Relaxed structures: TiFeO3

Shear strain was applied to TiFeO3 between [1-100] and [0001]. The strain is the decrease of the right angle between them, in hundredths of a radian. Only the atoms relaxed in the strained cells.

TiFeO3 (R-3), +2.25% shear strain between [1-100] and [0001], spin-polarized, relaxed in PBEsol (VASP):
{"group": "P-1", "cell": {"a": 5.024, "b": 5.024, "c": 5.406, "alpha": 116.62, "beta": 90.0, "gamma": 120.0}, "sites": [["Fe", "2i", 0.1435, 0.2927, 0.4464], ["O", "2i", 0.0606, 0.793, 0.2379], ["O", "2i", 0.2687, 0.8258, 0.7595], ["O", "2i", 0.4444, 0.5057, 0.2419], ["Ti", "2i", 0.3522, 0.704, 0.0552]]}

TiFeO3 (R-3), +4.5% shear strain between [1-100] and [0001], spin-polarized, relaxed in PBEsol (VASP):
{"group": "P-1", "cell": {"a": 5.024, "b": 5.025, "c": 5.35, "alpha": 115.85, "beta": 90.0, "gamma": 119.99}, "sites": [["Fe", "2i", 0.1388, 0.2871, 0.4455], ["O", "2i", 0.0585, 0.79, 0.2353], ["O", "2i", 0.2707, 0.8291, 0.7592], ["O", "2i", 0.4447, 0.5045, 0.2433], ["Ti", "2i", 0.3528, 0.7047, 0.0552]]}

TiFeO3 (R-3), +6.75% shear strain between [1-100] and [0001], spin-polarized, relaxed in PBEsol (VASP):
{"group": "P-1", "cell": {"a": 5.024, "b": 5.026, "c": 5.295, "alpha": 115.07, "beta": 90.0, "gamma": 119.99}, "sites": [["Fe", "2i", 0.1346, 0.2797, 0.4435], ["O", "2i", 0.0564, 0.7869, 0.2324], ["O", "2i", 0.2727, 0.8329, 0.7591], ["O", "2i", 0.4451, 0.5029, 0.2442], ["Ti", "2i", 0.3538, 0.7053, 0.0551]]}
